Relaxed structures: GaTe

In GaTe, one Ga atom in 16 (site 1 of 2) was replaced by Zn, Ge or Pb. All runs used one cell of 32 atoms, in which the atoms and the lattice relaxed.

Zn substituting for Ga (site 1 of 2) in GaTe (P-6m2), 1 in 16, spin-polarized, relaxed in PBE+D3(BJ) (GPAW):
{"group": "P3m1", "cell": {"a": 8.19, "c": 16.204}, "sites": [["Ga", "1a", 0, 0, 0.9324], ["Ga", "1b", "1/3", "2/3", 0.4232], ["Ga", "1b", "1/3", "2/3", 0.5747], ["Ga", "3d", 0.3339, 0.167, 0.575], ["Ga", "3d", 0.3344, 0.1672, 0.4236], ["Ga", "3d", 0.5019, 0.0039, 0.9243], ["Ga", "3d", 0.5028, 0.0057, 0.0764], ["Te", "1b", "1/3", "2/3", 0.1493], ["Te", "1b", "1/3", "2/3", 0.8493], ["Te", "1c", "2/3", "1/3", 0.345], ["Te", "1c", "2/3", "1/3", 0.6537], ["Te", "3d", 0.1664, 0.3329, 0.3454], ["Te", "3d", 0.1667, 0.3334, 0.6531], ["Te", "3d", 0.3304, 0.1652, 0.847], ["Te", "3d", 0.3332, 0.1666, 0.1522], ["Zn", "1a", 0, 0, 0.0813]]}

Ge substituting for Ga (site 1 of 2) in GaTe (P-6m2), 1 in 16, spin-polarized, relaxed in PBE+D3(BJ) (GPAW):
{"group": "P3m1", "cell": {"a": 8.184, "c": 16.488}, "sites": [["Ga", "1a", 0, 0, 0.9243], ["Ga", "1b", "1/3", "2/3", 0.4255], ["Ga", "1b", "1/3", "2/3", 0.5741], ["Ga", "3d", 0.0011, 0.5006, 0.0728], ["Ga", "3d", 0.3341, 0.1671, 0.426], ["Ga", "3d", 0.3343, 0.1672, 0.5748], ["Ga", "3d", 0.5004, 0.0008, 0.9243], ["Ge", "1a", 0, 0, 0.0796], ["Te", "1b", "1/3", "2/3", 0.1509], ["Te", "1b", "1/3", "2/3", 0.8481], ["Te", "1c", "2/3", "1/3", 0.3478], ["Te", "1c", "2/3", "1/3", 0.6531], ["Te", "3d", 0.1665, 0.3331, 0.3485], ["Te", "3d", 0.167, 0.334, 0.6518], ["Te", "3d", 0.3346, 0.1673, 0.8468], ["Te", "3d", 0.3444, 0.1722, 0.1538]]}

Pb substituting for Ga (site 1 of 2) in GaTe (P-6m2), 1 in 16, spin-polarized, relaxed in PBE+D3(BJ) (GPAW):
{"group": "P3m1", "cell": {"a": 8.22, "c": 16.617}, "sites": [["Ga", "1a", 0, 0, 0.9024], ["Ga", "1b", "1/3", "2/3", 0.4269], ["Ga", "1b", "1/3", "2/3", 0.5748], ["Ga", "3d", 0.3304, 0.1652, 0.4271], ["Ga", "3d", 0.3309, 0.1654, 0.5746], ["Ga", "3d", 0.5025, 0.005, 0.9267], ["Ga", "3d", 0.5037, 0.0074, 0.0755], ["Pb", "1a", 0, 0, 0.0698], ["Te", "1b", "1/3", "2/3", 0.1462], ["Te", "1b", "1/3", "2/3", 0.8547], ["Te", "1c", "2/3", "1/3", 0.3536], ["Te", "1c", "2/3", "1/3", 0.6484], ["Te", "3d", 0.1669, 0.3338, 0.6518], ["Te", "3d", 0.167, 0.334, 0.3497], ["Te", "3d", 0.3491, 0.1745, 0.8419], ["Te", "3d", 0.3546, 0.1773, 0.1603]]}
